Computed properties of Mg4Cu4S5Se3 (R3m)

This crystal was built from Mg4Zn4S5Se3 (R3m; itself made from ZnS by substitution) by replacing Zn by Cu.

Structure relaxed by PBEsol in the program VASP. Relaxed separately: the machine-learned potential PET-OMat-S.

Computing times, on virtual CPUs of a shared server
Method | k-points | One run
PBEsol (VASP) | 9×9×9 | 7.1 min on 16 CPUs
PET-OMat-S | n/a | under 1 s on 1 CPU
One run is the wall time to compute the 16-atom cell from scratch, at fixed geometry with those k-points, plus any analysis of its bands, orbitals and charges, which differs between methods.

The density of states is a broadened average over interpolated bands, and can be 20% or more from the value at the Fermi level itself. The formation energy's elemental references include the S8 molecule.

The crystal is trigonal, R3m (No. 160, hexagonal axes), with a = 3.856 Å, c = 77.194 Å. Its sites are Mg 3a (0, 0, 0.5871), 3a (0, 0, 0.8772), 3a (0, 0, 0.7498), 3a (0, 0, 0.4962); S 3a (0, 0, 0.1516), 3a (0, 0, 0.9088), 3a (0, 0, 0.7812), 3a (0, 0, 0.3263), 3a (0, 0, 0.0296); Cu 3a (0, 0, 0.2975), 3a (0, 0, 0.0005), 3a (0, 0, 0.1220), 3a (0, 0, 0.3707); Se 3a (0, 0, 0.6206), 3a (0, 0, 0.5296), 3a (0, 0, 0.4014).

Property | PBEsol | PET-OMat-S
Formation energy (eV/atom) | −0.662 | −0.677
Volume per atom (Å³) | 20.71 | 21.54
Bulk modulus (GPa) | n/a | 59
Density of states within 0.4 eV of E_F (states/eV per atom) | 0.56 | n/a

It has no band gap in PBEsol, and the states at the Fermi level are mainly Cu d and S p.

At 0 K, PET-OMat-S finds no imaginary vibration in a supercell of 64 atoms.